Relaxed structures: RhPtNiAl3

In RhPtNiAl3, every Ni atom was replaced by Ru or Ir. Each began in the structure of RhPtNiAl3, and the atoms and the lattice relaxed within its symmetry.

RhPtNiAl3 (P4mm), relaxed in LDA (Quantum ESPRESSO):
{"group": "P4mm", "cell": {"a": 2.903, "c": 9.086}, "sites": [["Al", "1b", 0.5, 0.5, 0.1765], ["Al", "1b", 0.5, 0.5, 0.5105], ["Al", "1b", 0.5, 0.5, 0.8134], ["Ni", "1a", 0, 0, 0.662], ["Pt", "1a", 0, 0, 0.9967], ["Rh", "1a", 0, 0, 0.341]]}

RhPtRuAl3 (P4mm), relaxed in LDA (Quantum ESPRESSO):
{"group": "P4mm", "cell": {"a": 3.004, "c": 8.761}, "sites": [["Al", "1b", 0.5, 0.5, 0.1727], ["Al", "1b", 0.5, 0.5, 0.5065], ["Al", "1b", 0.5, 0.5, 0.8211], ["Pt", "1a", 0, 0, 0.0012], ["Rh", "1a", 0, 0, 0.332], ["Ru", "1a", 0, 0, 0.6666]]}

RhPtIrAl3 (P4mm), relaxed in LDA (Quantum ESPRESSO):
{"group": "P4mm", "cell": {"a": 2.875, "c": 9.697}, "sites": [["Al", "1b", 0.5, 0.5, 0.1786], ["Al", "1b", 0.5, 0.5, 0.4978], ["Al", "1b", 0.5, 0.5, 0.8235], ["Ir", "1a", 0, 0, 0.6612], ["Pt", "1a", 0, 0, 0.0018], ["Rh", "1a", 0, 0, 0.3371]]}
